Orthorhombic In4PAs3 from first principles

The starting structure is that of InAs (Fm-3m), with 1/4 of the As replaced by P in one ordered arrangement.

PBE: plane-wave DFT (VASP), gave the structure
SevenNet-l3i5: machine-learned potential, relaxed for itself

Computing times, on virtual CPUs of a shared server
Method | k-points | One run
PBE (VASP) | 6×6×10 | 3.2 min on 2 CPUs
SevenNet-l3i5 | n/a | under 1 s on 1 CPU
One run is the wall time to compute the 8-atom cell from scratch, at fixed geometry with those k-points, plus any analysis of its bands, orbitals and charges, which differs between methods.

A machine-learned potential finds that this structure, once disturbed, distorts and gains at least 63 meV per atom. The density of states is a broadened average over interpolated bands, and can be 20% or more from the value at the Fermi level itself. The formation energy's elemental references include orthorhombic P.

Method | Formation energy (eV/atom) | Volume per atom (Å³) | Bulk modulus (GPa) | Density of states at E_F (states/eV per atom)
PBE | −0.026 | 23.14 | n/a | 0.57
SevenNet-l3i5 | −0.049 | 23.22 | 61 | n/a

It has no band gap in PBE. The tight-binding model GFN1-xTB disagrees on the volume per atom, giving 19.47 Å³.

At 0 K, SevenNet-l3i5 finds it unstable, with imaginary vibration at the zone centre (down to 54i cm⁻¹).

The crystal is orthorhombic (Cmmm). Its primitive cell in JSON:
{"lattice_angstrom": [[4.0475, -5.709, 0.0], [4.0475, 5.709, 0.0], [0.0, 0.0, 4.0057]], "species": ["P", "As", "As", "As", "In", "In", "In", "In"], "fractional": [[0.0, 0.0, 0.5], [0.0, 0.5, 0.0], [0.5, 0.0, 0.0], [0.5, 0.5, 0.5], [0.2414, 0.2414, 0.0], [0.7586, 0.7586, 0.0], [0.2455, 0.7545, 0.5], [0.7545, 0.2455, 0.5]]}